Relaxed structures: MoCr4

Films of MoCr4 were cut with (100), (110) or (101) faces. Each has the bulk's composition, and bare surfaces. Indices refer to the conventional cell of the ordered crystal (I4/m). On the cubic axes of the simpler crystal in which Cr and Mo aren't told apart, (100) is of the type {210}, (110) is of the type {310} and (101) is of the type {521}. The in-plane lattice was held at the bulk's, and all atoms relaxed.

MoCr4 (I4/m), relaxed in PBEsol (our DFT code):
{"group": "I4/m", "cell": {"a": 6.457, "c": 2.892}, "sites": [["Cr", "8h", 0.099, 0.694, 0.5], ["Mo", "2a", 0, 0, 0]]}

MoCr4 (I4/m), relaxed in LDA (CP2K):
{"group": "I4/m", "cell": {"a": 6.395, "c": 2.866}, "sites": [["Cr", "8h", 0.0987, 0.6935, 0.5], ["Mo", "2a", 0, 0, 0]]}

The (100) surface of MoCr4 (I4/m), 9.7 Å film, relaxed in PBEsol (our DFT code):
15
Lattice="6.4565 0 0 0 2.8921 0 0 0 21.9628" pbc="T T F"
Cr 5.931 1.446 6.73
Cr 1.171 0 7.248
Mo 3.235 1.446 7.658
Cr 5.178 0 8.402
Cr 0.696 1.446 9.07
Cr 2.617 0 9.704
Cr 4.471 1.446 10.322
Mo 0 0 10.981
Cr 1.986 1.446 11.641
Cr 3.839 0 12.259
Cr 5.761 1.446 12.892
Cr 1.278 0 13.561
Mo 3.221 1.446 14.305
Cr 5.286 0 14.715
Cr 0.525 1.446 15.233

The (100) surface of MoCr4 (I4/m), 9.7 Å film, relaxed in LDA (CP2K):
15
Lattice="6.395 0 0 0 2.8657 0 0 0 21.9628" pbc="T T F"
Cr 5.881 1.433 6.783
Cr 1.159 0 7.285
Mo 3.202 1.433 7.679
Cr 5.127 0 8.426
Cr 0.697 1.433 9.094
Cr 2.594 0 9.721
Cr 4.422 1.433 10.322
Mo 0 0 10.981
Cr 1.973 1.433 11.641
Cr 3.801 0 12.242
Cr 5.698 1.433 12.869
Cr 1.268 0 13.537
Mo 3.193 1.433 14.283
Cr 5.236 0 14.677
Cr 0.514 1.433 15.18

The (110) surface of MoCr4 (I4/m), 9.1 Å film, relaxed in r2SCAN (our DFT code) (doubtful):
10
Lattice="4.8171 0.0002 0 -0.8778 2.7722 0 0 0 21.2643" pbc="T T F"
Cr 2.783 2.406 6.658
Cr 1.828 0.579 7.427
Mo 4.374 1.385 8.295
Cr 2.168 2.212 9.317
Cr 0.891 0.282 10.195
Cr 3.487 1.104 11.07
Cr 1.332 1.947 11.947
Mo 0.004 0.001 12.969
Cr 2.55 0.808 13.837
Cr 0.717 1.752 14.607

The (110) surface of MoCr4 (I4/m), 9.1 Å film, relaxed in PBEsol (our DFT code):
10
Lattice="4.7889 -0.0004 0 -0.8731 2.7572 0 0 0 21.2643" pbc="T T F"
Cr 2.777 2.396 6.687
Cr 1.81 0.573 7.432
Mo -0.433 1.38 8.319
Cr 2.156 2.199 9.321
Cr 0.884 0.28 10.194
Cr 3.469 1.098 11.07
Cr 1.324 1.936 11.943
Mo 3.913 2.756 12.945
Cr 2.542 0.805 13.832
Cr 0.702 1.739 14.577

The (110) surface of MoCr4 (I4/m), 9.1 Å film, relaxed in LDA (CP2K):
10
Lattice="4.7435 -0.0009 0 -0.8651 2.732 0 0 0 21.2643" pbc="T T F"
Cr 2.727 2.367 6.728
Cr 1.79 0.567 7.459
Mo -0.425 1.368 8.337
Cr 2.136 2.179 9.342
Cr 0.877 0.278 10.201
Cr 3.434 1.087 11.063
Cr 1.31 1.918 11.923
Mo 3.871 2.729 12.927
Cr 2.521 0.798 13.805
Cr 0.719 1.73 14.536

The (101) surface of MoCr4 (I4/m), 10.6 Å film, relaxed in r2SCAN (our DFT code) (doubtful):
20
Lattice="4.8171 0.0001 0 -0.4389 4.797 0 0 0 23.0339" pbc="T T F"
Cr 3.022 3.368 6.731
Cr 0.979 4.422 7.221
Mo 4 0.815 7.461
Cr 1.757 1.927 8.053
Cr 4.378 3.083 8.568
Cr 2.115 4.151 9.157
Cr 0.424 0.47 9.68
Mo 3.053 1.608 10.178
Cr 0.849 2.757 10.715
Cr 3.533 3.868 11.249
Cr 1.711 0.138 11.785
Cr 4.396 1.25 12.319
Mo 2.191 2.398 12.856
Cr 0.004 3.536 13.354
Cr 2.69 4.652 13.877
Cr 0.866 0.923 14.466
Cr 3.488 2.08 14.981
Mo 1.245 3.191 15.572
Cr 3.827 4.382 15.813
Cr 2.222 0.639 16.303

The (101) surface of MoCr4 (I4/m), 10.6 Å film, relaxed in PBEsol (our DFT code):
20
Lattice="4.7889 -0.0001 0 -0.4365 4.769 0 0 0 23.0339" pbc="T T F"
Cr 2.996 3.344 6.761
Cr 0.966 4.396 7.243
Mo 3.979 0.815 7.48
Cr 1.741 1.907 8.068
Cr 4.351 3.066 8.59
Cr 2.107 4.129 9.166
Cr 0.42 0.469 9.691
Mo 3.035 1.599 10.185
Cr 0.843 2.741 10.719
Cr 3.509 3.845 11.252
Cr 1.704 0.138 11.782
Cr 4.37 1.242 12.315
Mo 2.178 2.383 12.849
Cr 0.005 3.514 13.343
Cr 2.67 4.623 13.867
Cr 0.863 0.917 14.444
Cr 3.472 2.075 14.966
Mo 1.235 3.168 15.553
Cr 3.811 4.356 15.791
Cr 2.217 0.638 16.272

The (101) surface of MoCr4 (I4/m), 10.6 Å film, relaxed in LDA (CP2K):
20
Lattice="4.7435 -0.0003 0 -0.4325 4.7238 0 0 0 23.0339" pbc="T T F"
Cr 2.94 3.307 6.817
Cr 0.958 4.351 7.285
Mo 3.946 0.811 7.505
Cr 1.721 1.885 8.101
Cr 4.307 3.04 8.612
Cr 2.079 4.089 9.194
Cr 0.415 0.462 9.71
Mo 3.008 1.584 10.195
Cr 0.835 2.718 10.725
Cr 3.48 3.809 11.252
Cr 1.684 0.136 11.782
Cr 4.329 1.227 12.309
Mo 2.156 2.361 12.839
Cr 0.005 3.484 13.323
Cr 2.652 4.58 13.84
Cr 0.857 0.905 14.422
Cr 3.443 2.06 14.933
Mo 1.218 3.134 15.529
Cr 3.774 4.317 15.749
Cr 2.224 0.638 16.217
